Relaxed structures: LaYSc2O6

In LaYSc2O6, every Sc atom was replaced by Al, Ti or Lu. Each began in the structure of LaYSc2O6, and the atoms and the lattice relaxed within its symmetry.

LaYTi2O6 (P-3m1), spin-polarized, unstable to distortion according to a learned potential, relaxed in PBE (VASP):
{"group": "P-3m1", "cell": {"a": 3.637, "c": 11.929}, "sites": [["La", "1b", 0, 0, 0.5], ["O", "2c", 0, 0, 0.2391], ["O", "2d", "1/3", "2/3", 0.0788], ["O", "2d", "1/3", "2/3", 0.4062], ["Ti", "2d", "1/3", "2/3", 0.2412], ["Y", "1a", 0, 0, 0]]}

LaYLu2O6 (P-3m1), relaxed in PBE (VASP):
{"group": "P-3m1", "cell": {"a": 3.75, "c": 12.893}, "sites": [["La", "1b", 0, 0, 0.5], ["Lu", "2d", "1/3", "2/3", 0.2434], ["O", "2c", 0, 0, 0.2421], ["O", "2d", "1/3", "2/3", 0.0741], ["O", "2d", "1/3", "2/3", 0.4146], ["Y", "1a", 0, 0, 0]]}

LaYAl2O6 (P-3m1), held on the lattice of LaYSc2O6, relaxed in PBE (VASP):
{"group": "P-3m1", "cell": {"a": 3.677, "c": 12.4}, "sites": [["Al", "2d", "1/3", "2/3", 0.2419], ["La", "1b", 0, 0, 0.5], ["O", "2c", 0, 0, 0.2412], ["O", "2d", "1/3", "2/3", 0.0886], ["O", "2d", "1/3", "2/3", 0.3975], ["Y", "1a", 0, 0, 0]]}
